Relaxed structures: CeTi2O6

Films of CeTi2O6 with (11-20) faces were cut to different thicknesses. Each has the bulk's composition, and bare surfaces. The in-plane lattice was held at the bulk's, and all atoms relaxed.

CeTi2O6 (P-31m), relaxed in r2SCAN:
{"group": "P-31m", "cell": {"a": 5.091, "c": 4.859}, "sites": [["Ce", "1a", 0, 0, 0], ["O", "6k", 0, 0.3593, 0.7201], ["Ti", "2d", "1/3", "2/3", 0.5]]}

CeTi2O6 (P-31m), relaxed in r2SCAN+rVV10:
{"group": "P-31m", "cell": {"a": 5.083, "c": 4.835}, "sites": [["Ce", "1a", 0, 0, 0], ["O", "6k", 0, 0.3598, 0.7211], ["Ti", "2d", "1/3", "2/3", 0.5]]}

The (11-20) surface of CeTi2O6 (P-31m), 5.1 Å film, relaxed in HSE06:
18
Lattice="8.78 0 0 0 4.827 0 0 0 17.3527" pbc="T T F"
O 5.087 1.195 6.666
O 8.083 1.195 6.666
O 2.195 0.856 7.172
Ti 0.72 1.93 7.513
Ti 3.67 1.93 7.513
O 2.195 3.205 7.758
Ce 6.585 0.308 7.857
O 4.868 3.501 8.166
O 8.302 3.501 8.166
O 0.478 1.326 9.187
O 3.912 1.326 9.187
Ce 2.195 4.519 9.495
O 6.585 1.622 9.595
Ti 5.11 2.897 9.84
Ti 8.06 2.897 9.84
O 6.585 3.971 10.181
O 0.697 3.632 10.687
O 3.693 3.632 10.687

The (11-20) surface of CeTi2O6 (P-31m), 5.1 Å film, relaxed in PBEsol:
18
Lattice="8.782 0 0 0 4.8397 0 0 0 17.3527" pbc="T T F"
O 5.09 1.198 6.66
O 8.083 1.198 6.66
O 2.196 0.818 7.234
Ti 0.713 1.928 7.517
Ti 3.678 1.928 7.517
O 2.196 3.202 7.694
Ce 6.587 0.31 7.904
O 4.843 3.519 8.155
O 8.33 3.519 8.155
O 0.452 1.32 9.198
O 3.939 1.32 9.198
Ce 2.196 4.529 9.449
O 6.587 1.638 9.659
Ti 5.104 2.912 9.835
Ti 8.069 2.912 9.835
O 6.587 4.022 10.119
O 0.699 3.642 10.692
O 3.692 3.642 10.692

The (11-20) surface of CeTi2O6 (P-31m), 5.1 Å film, relaxed in r2SCAN:
18
Lattice="8.818 0 0 0 4.8619 0 0 0 17.3527" pbc="T T F"
O 5.106 1.211 6.65
O 8.121 1.211 6.65
O 2.205 0.845 7.196
Ti 0.719 1.942 7.509
Ti 3.69 1.942 7.509
O 2.205 3.22 7.724
Ce 6.614 0.309 7.876
O 4.869 3.531 8.162
O 8.358 3.531 8.162
O 0.46 1.331 9.191
O 3.949 1.331 9.191
Ce 2.205 4.553 9.477
O 6.614 1.641 9.629
Ti 5.128 2.92 9.844
Ti 8.099 2.92 9.844
O 6.614 4.017 10.157
O 0.697 3.651 10.703
O 3.712 3.651 10.703

The (11-20) surface of CeTi2O6 (P-31m), 5.1 Å film, relaxed in r2SCAN+rVV10:
18
Lattice="8.8051 0 0 0 4.8367 0 0 0 17.3527" pbc="T T F"
O 5.101 1.208 6.645
O 8.107 1.208 6.645
O 2.201 0.836 7.196
Ti 0.716 1.933 7.505
Ti 3.686 1.933 7.505
O 2.201 3.207 7.721
Ce 6.604 0.305 7.878
O 4.858 3.518 8.164
O 8.349 3.518 8.164
O 0.456 1.318 9.188
O 3.947 1.318 9.188
Ce 2.201 4.532 9.475
O 6.604 1.629 9.632
Ti 5.119 2.903 9.847
Ti 8.089 2.903 9.847
O 6.604 4 10.157
O 0.698 3.629 10.708
O 3.704 3.629 10.708

The (11-20) surface of CeTi2O6 (P-31m), 7.6 Å film, relaxed in HSE06:
27
Lattice="8.78 0 0 0 4.827 0 0 0 19.8879" pbc="T T F"
O 2.195 1.75 6.522
O 5.041 1.279 6.603
O 8.129 1.279 6.603
Ti 0.688 2.235 7.447
Ti 3.702 2.235 7.447
Ce 6.585 0.151 7.473
O 5.008 3.441 8.263
O 8.162 3.441 8.263
O 2.195 3.514 8.254
O 0.578 1.32 9.016
O 3.812 1.32 9.016
O 6.585 1.319 9.337
Ce 2.195 0 9.944
Ti 5.129 2.413 9.944
Ti 8.041 2.413 9.944
O 6.585 3.508 10.55
O 0.578 3.507 10.872
O 3.812 3.507 10.872
O 2.195 1.313 11.634
O 5.008 1.386 11.625
O 8.162 1.386 11.625
Ti 0.688 2.592 12.441
Ti 3.702 2.592 12.441
Ce 6.585 4.676 12.414
O 5.041 3.548 13.285
O 8.129 3.548 13.285
O 2.195 3.077 13.366

The (11-20) surface of CeTi2O6 (P-31m), 7.6 Å film, relaxed in PBEsol:
27
Lattice="8.782 0 0 0 4.8397 0 0 0 19.8879" pbc="T T F"
O 2.196 1.698 6.521
O 5.049 1.283 6.607
O 8.124 1.283 6.607
Ce 6.587 0.113 7.494
Ti 0.696 2.219 7.451
Ti 3.695 2.219 7.451
O 2.196 3.495 8.236
O 5.002 3.449 8.263
O 8.171 3.449 8.263
O 0.573 1.3 9.026
O 3.818 1.3 9.026
O 6.587 1.309 9.358
Ce 2.196 0 9.944
Ti 5.134 2.42 9.944
Ti 8.039 2.42 9.944
O 6.587 3.53 10.53
O 0.573 3.539 10.862
O 3.818 3.539 10.862
O 5.002 1.391 11.625
O 8.171 1.391 11.625
O 2.196 1.345 11.652
Ti 0.696 2.621 12.436
Ti 3.695 2.621 12.436
Ce 6.587 4.727 12.394
O 5.049 3.557 13.281
O 8.124 3.557 13.281
O 2.196 3.141 13.367

The (11-20) surface of CeTi2O6 (P-31m), 7.6 Å film, relaxed in r2SCAN:
27
Lattice="8.818 0 0 0 4.8619 0 0 0 19.8879" pbc="T T F"
O 2.205 1.709 6.521
O 5.065 1.297 6.593
O 8.162 1.297 6.593
Ti 0.697 2.237 7.441
Ti 3.712 2.237 7.441
Ce 6.614 0.121 7.474
O 2.205 3.518 8.227
O 5.022 3.467 8.262
O 8.205 3.467 8.262
O 0.576 1.318 9.019
O 3.833 1.318 9.019
O 6.614 1.325 9.345
Ce 2.205 0 9.944
Ti 5.155 2.431 9.944
Ti 8.072 2.431 9.944
O 6.614 3.537 10.543
O 0.576 3.544 10.869
O 3.833 3.544 10.869
O 5.022 1.395 11.626
O 8.205 1.395 11.626
O 2.205 1.344 11.661
Ti 0.697 2.625 12.447
Ti 3.712 2.625 12.447
Ce 6.614 4.741 12.414
O 5.065 3.565 13.295
O 8.162 3.565 13.295
O 2.205 3.153 13.367

The (11-20) surface of CeTi2O6 (P-31m), 7.6 Å film, relaxed in r2SCAN+rVV10:
27
Lattice="8.8051 0 0 0 4.8367 0 0 0 19.8879" pbc="T T F"
O 2.201 1.67 6.529
O 5.062 1.297 6.593
O 8.146 1.297 6.593
Ti 0.7 2.222 7.441
Ti 3.703 2.222 7.441
Ce 6.604 0.113 7.477
O 2.201 3.497 8.215
O 5.011 3.455 8.269
O 8.197 3.455 8.269
O 0.574 1.304 9.02
O 3.829 1.304 9.02
O 6.604 1.312 9.346
Ce 2.201 0 9.944
Ti 5.148 2.418 9.944
Ti 8.06 2.418 9.944
O 6.604 3.524 10.541
O 0.574 3.533 10.868
O 3.829 3.533 10.868
O 5.011 1.381 11.619
O 8.197 1.381 11.619
O 2.201 1.339 11.673
Ti 0.7 2.614 12.447
Ti 3.703 2.614 12.447
Ce 6.604 4.724 12.411
O 5.062 3.539 13.295
O 8.146 3.539 13.295
O 2.201 3.166 13.359

The (11-20) surface of CeTi2O6 (P-31m), 10.1 Å film, relaxed in HSE06:
36
Lattice="8.78 0 0 0 4.827 0 0 0 22.423" pbc="T T F"
O 5.052 1.267 6.594
O 8.118 1.267 6.594
O 2.195 1.617 6.558
Ti 0.687 2.155 7.444
Ti 3.703 2.155 7.444
Ce 6.585 0.18 7.537
O 2.195 3.499 8.158
O 4.963 3.456 8.257
O 8.207 3.456 8.257
O 0.613 1.302 9.034
O 3.777 1.302 9.034
O 6.585 1.414 9.286
Ce 2.195 4.664 9.84
Ti 5.129 2.558 9.935
Ti 8.041 2.558 9.935
O 6.585 3.575 10.597
O 0.625 3.447 10.875
O 3.765 3.447 10.875
O 5.015 1.38 11.548
O 8.155 1.38 11.548
O 2.195 1.252 11.826
Ti 0.739 2.269 12.488
Ti 3.651 2.269 12.488
Ce 6.585 0.163 12.583
O 2.195 3.413 13.137
O 5.003 3.525 13.39
O 8.167 3.525 13.39
O 0.573 1.371 14.166
O 3.817 1.371 14.166
O 6.585 1.327 14.265
Ce 2.195 4.647 14.886
Ti 5.077 2.672 14.979
Ti 8.093 2.672 14.979
O 0.662 3.56 15.829
O 3.728 3.56 15.829
O 6.585 3.21 15.865

The (11-20) surface of CeTi2O6 (P-31m), 10.1 Å film, relaxed in PBEsol:
36
Lattice="8.782 0 0 0 4.8397 0 0 0 22.423" pbc="T T F"
O 5.071 1.287 6.609
O 8.102 1.287 6.609
O 2.196 1.457 6.624
Ti 0.706 2.126 7.468
Ti 3.685 2.126 7.468
Ce 6.587 0.153 7.562
O 2.196 3.453 8.083
O 4.938 3.478 8.273
O 8.235 3.478 8.273
O 0.596 1.281 9.068
O 3.795 1.281 9.068
O 6.587 1.446 9.288
Ce 2.196 4.666 9.816
Ti 5.137 2.586 9.941
Ti 8.036 2.586 9.941
O 6.587 3.626 10.606
O 0.65 3.451 10.874
O 3.741 3.451 10.874
O 5.041 1.388 11.549
O 8.132 1.388 11.549
O 2.196 1.213 11.817
Ti 0.746 2.253 12.482
Ti 3.645 2.253 12.482
Ce 6.587 0.174 12.607
O 2.196 3.393 13.135
O 4.987 3.559 13.355
O 8.186 3.559 13.355
O 0.547 1.362 14.15
O 3.844 1.362 14.15
O 6.587 1.386 14.34
Ce 2.196 4.686 14.861
Ti 5.097 2.714 14.955
Ti 8.076 2.714 14.955
O 6.587 3.382 15.799
O 0.68 3.553 15.814
O 3.711 3.553 15.814

The (11-20) surface of CeTi2O6 (P-31m), 10.1 Å film, relaxed in r2SCAN:
36
Lattice="8.818 0 0 0 4.8619 0 0 0 22.423" pbc="T T F"
O 5.083 1.299 6.587
O 8.144 1.299 6.587
O 2.205 1.503 6.597
Ti 0.706 2.151 7.446
Ti 3.703 2.151 7.446
Ce 6.614 0.163 7.536
O 2.205 3.485 8.084
O 4.964 3.492 8.265
O 8.263 3.492 8.265
O 0.603 1.3 9.046
O 3.806 1.3 9.046
O 6.614 1.447 9.279
Ce 2.205 4.691 9.819
Ti 5.156 2.591 9.934
Ti 8.071 2.591 9.934
O 6.614 3.624 10.601
O 0.642 3.467 10.873
O 3.767 3.467 10.873
O 5.051 1.395 11.55
O 8.176 1.395 11.55
O 2.205 1.238 11.822
Ti 0.747 2.271 12.489
Ti 3.662 2.271 12.489
Ce 6.614 0.171 12.604
O 2.205 3.415 13.144
O 5.012 3.561 13.377
O 8.215 3.561 13.377
O 0.555 1.37 14.158
O 3.854 1.37 14.158
O 6.614 1.377 14.339
Ce 2.205 4.699 14.887
Ti 5.115 2.711 14.977
Ti 8.112 2.711 14.977
O 6.614 3.359 15.826
O 0.674 3.563 15.836
O 3.735 3.563 15.836

The (11-20) surface of CeTi2O6 (P-31m), 10.1 Å film, relaxed in r2SCAN+rVV10:
36
Lattice="8.8051 0 0 0 4.8367 0 0 0 22.423" pbc="T T F"
O 5.081 1.306 6.591
O 8.126 1.306 6.591
O 2.201 1.444 6.627
Ce 6.604 0.16 7.54
Ti 0.711 2.137 7.453
Ti 3.692 2.137 7.453
O 2.201 3.463 8.061
O 4.949 3.488 8.277
O 8.259 3.488 8.277
O 0.598 1.293 9.057
O 3.804 1.293 9.057
O 6.604 1.445 9.28
Ce 2.201 4.667 9.814
Ti 5.149 2.583 9.938
Ti 8.059 2.583 9.938
O 6.604 3.617 10.611
O 0.645 3.456 10.878
O 3.758 3.456 10.878
O 5.048 1.381 11.545
O 8.16 1.381 11.545
O 2.201 1.22 11.812
Ti 0.746 2.253 12.485
Ti 3.656 2.253 12.485
Ce 6.604 0.17 12.609
O 2.201 3.391 13.143
O 5.001 3.544 13.366
O 8.207 3.544 13.366
O 0.546 1.349 14.146
O 3.856 1.349 14.146
O 6.604 1.374 14.362
Ce 2.201 4.677 14.883
Ti 5.113 2.7 14.97
Ti 8.095 2.7 14.97
O 6.604 3.392 15.796
O 0.679 3.53 15.832
O 3.724 3.53 15.832
